Computed properties of Mn4Al4SiGe3 (I4mm)

Mn4Al4SiGe3 was modelled from MnAlGe (P4/nmm) by replacing 25% of the Ge by Si in an ordered pattern.

The geometry is from PBEsol (VASP, 500 eV cutoff) under symmetry constraints. Single-point runs followed with r2SCAN (VASP). Values from the machine-learned potential PET-OMat-S follow a separate relaxation.

Computing times, on virtual CPUs of a shared Intel Xeon server
Method | k-points | One run
PBEsol (VASP) | 7×7×7 | not given
r2SCAN (VASP) | 7×7×7 | not given
PET-OMat-S | n/a | under 1 s on 1 CPU
PBEsol+DMFT (w2dynamics) | 6×6×6 | 7.6 min on 8 CPUs
One run is the wall time to compute the 12-atom cell from scratch, at fixed geometry with those k-points, plus any analysis of its bands, orbitals and charges, which differs between methods. DMFT's k-points and times are for primitive cells, which can have fewer atoms, and one run covers its bands and all the iterations of its loop.

The formation energy's elemental references include antiferromagnetic fcc Mn. The density of states is a broadened average over interpolated bands, and can be 20% or more from the value at the Fermi level itself. Bulk Mn4Al4SiGe3 was computed with parallel spins. At its relaxed geometry under PBEsol, one antiparallel start ends about 235 meV per magnetic atom higher, and no other order was tried.

Property | PBEsol | PET-OMat-S | r2SCAN
Formation energy (eV/atom) | −0.267 | −0.249 | n/a
Spin moment per atom (μB) | 0.55 | n/a | 0.71
Volume per atom (Å³) | 14.18 | 14.60 | n/a
Bulk modulus (GPa) | n/a | 122 | n/a
Density of states within 0.4 eV of E_F (states/eV per atom) | 0.54 | n/a | 0.37

It has no band gap in PBEsol, and the states at the Fermi level are mainly Mn d. Dynamical mean-field theory (PBEsol+DMFT in w2dynamics; U = 6 eV and J = 0.76 eV on Mn d) describes the paramagnet at 600 K. Such results depend on U and J. The paramagnet is a bad metal, in which d electrons of Mn scatter too strongly to form quasiparticles, so it has no mass enhancement. It has unscreened d moments of up to 1.7 μB.

At 0 K, PET-OMat-S finds no imaginary vibration in a supercell of 48 atoms.

Tetragonal, I4mm (No. 107), with a = 5.427 Å, c = 11.557 Å
Al 2a (0, 0, 0.9063), 2a (0, 0, 0.3906), 4b (0, 1/2, 0.1023)
Mn 8c (0.255, 0.255, 0.2486)
Si 2a (0, 0, 0.1254)
Ge 2a (0, 0, 0.6080), 4b (0, 1/2, 0.3852)